Monoclinic BaCaFe from first principles

This crystal was derived from BaCaNi (P21/m) by replacing Ni by Fe.

Method
We optimised the atoms and lattice with plane-wave r2SCAN in our DFT code, keeping the symmetry. We then ran PBEsol+SOC (VASP) on the result. For comparison we relaxed it with PBEsol (our DFT code) and the machine-learned potential PET-OMat-S.

Computing times, on virtual CPUs of a shared AMD EPYC server
Method | k-points | One run
r2SCAN (our DFT code) | 6×8×4 | 2.1 min on 2 CPUs
PBEsol (our DFT code) | 6×8×4 | 2.1 min on 1 CPU
PBEsol+SOC (VASP) | 6×8×4 | not given
r2SCAN (our DFT code, second run) | 6×8×4 | 2.2 min on 1 CPU
PET-OMat-S | n/a | under 1 s on 1 CPU
PBEsol+DMFT (w2dynamics) | 8×6×4 | not given
One run is the wall time to compute the 6-atom cell from scratch, at fixed geometry with those k-points, plus any analysis of its bands, orbitals and charges, which differs between methods. DMFT's k-points and times are for primitive cells, which can have fewer atoms, and one run covers its bands and all the iterations of its loop.

r2SCAN tends to overstate a metal's moments. The density of states is a broadened average over interpolated bands, and can be 20% or more from the value at the Fermi level itself. Bulk BaCaFe was computed with parallel spins. At its relaxed geometry under PBEsol, the lower of two antiparallel starts ends about 15 meV per magnetic atom higher, and no other order was tried. That test may not hold for r2SCAN, which finds much larger moments.

Structure
The crystal is monoclinic, P21/m (No. 11), with a = 6.347 Å, b = 4.215 Å, c = 8.691 Å, β = 101.5°. Its sites are Ca 2e (0.674, 1/4, 0.146); Fe 2e (0.101, 1/4, 0.023); Ba 2e (0.207, 3/4, 0.324).

Stability
At 0 K, r2SCAN finds no imaginary vibration at the zone centre, though PBEsol finds almost no stiffness against one strain. In r2SCAN it is unstable against its elements.

Properties
Property | r2SCAN | PBEsol | PBEsol+SOC | PET-OMat-S
Formation energy (eV/atom) | 0.286 | 0.284 | n/a | 0.260
Spin moment per atom (μB) | 0.76 | 0.68 | 0.74 | n/a
Volume per atom (Å³) | 37.98 | 33.73 | n/a | 36.50
Bulk modulus (GPa) | n/a | n/a | n/a | 13
Density of states at E_F (states/eV per atom) | 0.70 | 1.16 | 1.21 | n/a
Highest phonon at Γ (cm⁻¹) | 204 | 185 | n/a | 175

It has no band gap in r2SCAN. Dynamical mean-field theory (PBEsol+DMFT in w2dynamics; U = 6.6 eV and J = 0.82 eV on Fe d) describes the paramagnet at 600 K. Such results depend on U and J. The paramagnet is a metal whose carriers scatter strongly off the large moments of Fe, so no mass enhancement is given. It has unscreened d moments of up to 2.2 μB.